Relaxed structures: PdAuAg4

Films of PdAuAg4 with (100) faces were cut to different thicknesses. Each has the bulk's composition, and bare surfaces. Indices refer to the conventional cell of the ordered crystal (C2/m). The in-plane lattice was held at the bulk's, and all atoms relaxed.

The (100) surface of PdAuAg4 (C2/m), 4.3 Å film, relaxed in r2SCAN:
6
Lattice="4.1134 0 0 0 5.7118 0 0 0 15.8391" pbc="T T F"
Ag 0 2.9 6.545
Ag 0 5.705 6.545
Au 2.057 1.447 7.92
Pd 2.057 4.303 7.92
Ag 0 2.9 9.294
Ag 0 5.705 9.294

The (100) surface of PdAuAg4 (C2/m), 4.3 Å film, relaxed in PBEsol:
6
Lattice="4.0596 0 0 0 5.6564 0 0 0 15.8391" pbc="T T F"
Ag 0 2.867 6.558
Ag 0 5.654 6.557
Au 2.03 1.433 7.92
Pd 2.03 4.261 7.92
Ag 0 2.867 9.282
Ag 0 5.655 9.282

The (100) surface of PdAuAg4 (C2/m), 8.5 Å film, relaxed in r2SCAN:
12
Lattice="4.1134 0 0 0 5.7118 0 0 0 20.0952" pbc="T T F"
Ag 0 2.896 6.555
Ag 0 5.689 6.559
Au 2.057 1.436 7.83
Pd 2.057 4.298 7.897
Ag 0 0.012 9.343
Ag 0 2.892 9.333
Ag 2.057 1.472 10.752
Ag 2.057 4.304 10.763
Pd 0 2.897 12.199
Au 0 0.048 12.265
Ag 2.057 1.507 13.536
Ag 2.057 4.299 13.54

The (100) surface of PdAuAg4 (C2/m), 8.5 Å film, relaxed in PBEsol:
12
Lattice="4.0596 0 0 0 5.6564 0 0 0 20.0952" pbc="T T F"
Ag 0 2.866 6.583
Ag 0 5.64 6.589
Au 2.03 1.425 7.858
Pd 2.03 4.257 7.918
Ag 0 0.014 9.35
Ag 0 2.862 9.34
Ag 2.03 1.456 10.746
Ag 2.03 4.264 10.755
Au 0 0.044 12.237
Pd 0 2.869 12.177
Ag 2.03 1.486 13.506
Ag 2.03 4.26 13.512

The (100) surface of PdAuAg4 (C2/m), 12.8 Å film, relaxed in r2SCAN:
18
Lattice="4.1134 0 0 0 5.7118 0 0 0 24.3512" pbc="T T F"
Ag 0 2.89 6.509
Ag 0 5.685 6.504
Au 2.057 1.433 7.788
Pd 2.057 4.289 7.848
Ag 0 0.003 9.299
Ag 0 2.882 9.31
Ag 2.057 1.467 10.735
Ag 2.057 4.293 10.741
Au 0 0.037 12.176
Pd 0 2.893 12.176
Ag 2.057 1.493 13.61
Ag 2.057 4.32 13.616
Ag 0 2.904 15.041
Ag 0 0.071 15.052
Pd 2.057 1.497 16.503
Au 2.057 4.354 16.563
Ag 0 0.102 17.848
Ag 0 2.897 17.842

The (100) surface of PdAuAg4 (C2/m), 12.8 Å film, relaxed in PBEsol:
18
Lattice="4.0596 0 0 0 5.6564 0 0 0 24.3512" pbc="T T F"
Ag 0 2.864 6.569
Ag 0 5.641 6.568
Au 2.03 1.427 7.847
Pd 2.03 4.253 7.899
Ag 0 0.009 9.334
Ag 0 2.857 9.345
Ag 2.03 1.454 10.753
Ag 2.03 4.256 10.757
Au 0 0.037 12.176
Pd 0 2.865 12.176
Ag 2.03 1.474 13.594
Ag 2.03 4.277 13.599
Ag 0 0.065 15.017
Ag 0 2.873 15.006
Pd 2.03 1.478 16.453
Au 2.03 4.303 16.504
Ag 0 0.089 17.784
Ag 0 2.866 17.782

The (100) surface of PdAuAg4 (C2/m), 17.0 Å film, relaxed in r2SCAN:
24
Lattice="4.1134 0 0 0 5.7118 0 0 0 28.6073" pbc="T T F"
Ag 0 2.885 6.507
Ag 0 5.675 6.503
Au 2.057 1.424 7.782
Pd 2.057 4.283 7.85
Ag 0 2.876 9.293
Ag 0 5.708 9.283
Ag 2.057 1.461 10.723
Ag 2.057 4.288 10.728
Pd 0 2.886 12.146
Au 0 0.032 12.152
Ag 2.057 1.485 13.593
Ag 2.057 4.311 13.581
Ag 0 0.066 15.026
Ag 0 2.892 15.014
Pd 2.057 1.491 16.461
Au 2.057 4.345 16.455
Ag 0 0.089 17.879
Ag 0 2.916 17.884
Ag 2.057 1.501 19.314
Ag 2.057 4.38 19.324
Pd 0 0.094 20.757
Au 0 2.953 20.825
Ag 2.057 1.492 22.1
Ag 2.057 4.414 22.104

The (100) surface of PdAuAg4 (C2/m), 17.0 Å film, relaxed in PBEsol:
24
Lattice="4.0596 0 0 0 5.6564 0 0 0 28.6073" pbc="T T F"
Ag 0 2.858 6.585
Ag 0 5.632 6.582
Au 2.03 1.417 7.859
Pd 2.03 4.247 7.919
Ag 0 0.003 9.337
Ag 0 2.85 9.346
Ag 2.03 1.448 10.762
Ag 2.03 4.252 10.765
Au 0 0.034 12.175
Pd 0 2.86 12.169
Ag 2.03 1.469 13.6
Ag 2.03 4.272 13.59
Ag 0 0.063 15.017
Ag 0 2.866 15.007
Pd 2.03 1.474 16.439
Au 2.03 4.301 16.432
Ag 0 0.083 17.842
Ag 0 2.887 17.846
Ag 2.03 1.484 19.262
Ag 2.03 4.332 19.27
Pd 0 0.087 20.689
Au 0 2.917 20.748
Ag 2.03 1.476 22.022
Ag 2.03 4.359 22.025
